Relaxed structures: Si3Ge5

Biaxial strain was applied to Si3Ge5 in the (001) plane. Positive strain is tensile. The atoms and the rest of the lattice relaxed, so that the only stress is the imposed one.

Si3Ge5 (P-43m), -1% biaxial strain in the (001) plane, relaxed in PBE (GPAW):
{"group": "P-42m", "cell": {"a": 5.593, "c": 5.688}, "sites": [["Ge", "1d", 0.5, 0.5, 0], ["Ge", "4n", 0.2469, 0.2469, 0.7469], ["Si", "1a", 0, 0, 0], ["Si", "2f", 0, 0.5, 0.5]]}

Si3Ge5 (P-43m), -0.5% biaxial strain in the (001) plane, relaxed in PBE (GPAW):
{"group": "P-42m", "cell": {"a": 5.622, "c": 5.668}, "sites": [["Ge", "1d", 0.5, 0.5, 0], ["Ge", "4n", 0.2469, 0.2469, 0.7469], ["Si", "1a", 0, 0, 0], ["Si", "2f", 0, 0.5, 0.5]]}

Si3Ge5 (P-43m), +0.5% biaxial strain in the (001) plane, relaxed in PBE (GPAW):
{"group": "P-42m", "cell": {"a": 5.678, "c": 5.627}, "sites": [["Ge", "1d", 0.5, 0.5, 0], ["Ge", "4n", 0.2469, 0.2469, 0.7469], ["Si", "1a", 0, 0, 0], ["Si", "2f", 0, 0.5, 0.5]]}

Si3Ge5 (P-43m), +1% biaxial strain in the (001) plane, relaxed in PBE (GPAW):
{"group": "P-42m", "cell": {"a": 5.706, "c": 5.607}, "sites": [["Ge", "1d", 0.5, 0.5, 0], ["Ge", "4n", 0.2469, 0.2469, 0.7469], ["Si", "1a", 0, 0, 0], ["Si", "2f", 0, 0.5, 0.5]]}

Si3Ge5 (P-43m), +1% biaxial strain in the (001) plane, other dimensions held, relaxed in PBE (GPAW):
{"group": "P-42m", "cell": {"a": 5.706, "c": 5.65}, "sites": [["Ge", "1d", 0.5, 0.5, 0], ["Ge", "4n", 0.2469, 0.2469, 0.7469], ["Si", "1a", 0, 0, 0], ["Si", "2f", 0, 0.5, 0.5]]}
